Monoclinic PtNi7Si8 from first principles

The starting structure is that of NiSi (Pnma), with 1/8 of the Ni replaced by Pt in one ordered arrangement.

We optimised the atoms and lattice with plane-wave PBE in VASP, keeping the symmetry. For comparison we relaxed it with the machine-learned potential MACE-MPA-0 and r2SCAN+rVV10 (VASP).

Computing times, on virtual CPUs of a shared server
Method | k-points | One run
PBE (VASP) | 6×6×6 | 2.7 min on 6 CPUs
r2SCAN+rVV10 (VASP) | 6×6×6 | 6.4 min on 16 CPUs
MACE-MPA-0 | n/a | under 1 s on 1 CPU
One run is the wall time to compute the 16-atom cell from scratch, at fixed geometry with those k-points, plus any analysis of its bands, orbitals and charges, which differs between methods.

The density of states is a broadened average over interpolated bands, and can be 20% or more from the value at the Fermi level itself. The properties listed below are for a state with no moment on Ni. The k-mesh alone can make changes of about 3% in the density of states, so its trend here is hardly resolved.

Method | Formation energy (eV/atom) | Volume per atom (Å³) | Bulk modulus (GPa) | Density of states within 0.4 eV of E_F (states/eV per atom)
PBE | −0.519 | 12.64 | n/a | 0.30
MACE-MPA-0 | −0.521 | 12.53 | 165 | n/a
r2SCAN+rVV10 | n/a | 12.26 | n/a | 0.27

It has no band gap in PBE. The tight-binding model GFN1-xTB disagrees on the volume per atom, giving 14.25 Å³.

At 0 K, MACE-MPA-0 finds no imaginary vibration in a supercell of 32 atoms.

The crystal is monoclinic (Cm). Its primitive cell in POSCAR format:
PtNi7Si8
1.0
3.3725 5.6964 0.0007
-3.3725 5.6964 0.0007
0 0.0104 5.2645
Si Ni Pt
8 7 1
Direct
0.326 0.326 0.1871
0.1503 0.6733 0.8155
0.1688 0.1688 0.6867
0.3322 0.8415 0.3279
0.8364 0.8364 0.18
0.6733 0.1503 0.8155
0.6693 0.6693 0.6667
0.8415 0.3322 0.3279
0.0306 0.5308 0.4909
0.4667 0.4667 0.5049
0.9701 0.4718 0.9938
0.5308 0.0306 0.4909
0.9706 0.9706 0.506
0.4718 0.9701 0.9938
0.0323 0.0323 0.0088
0.5292 0.5292 0.0034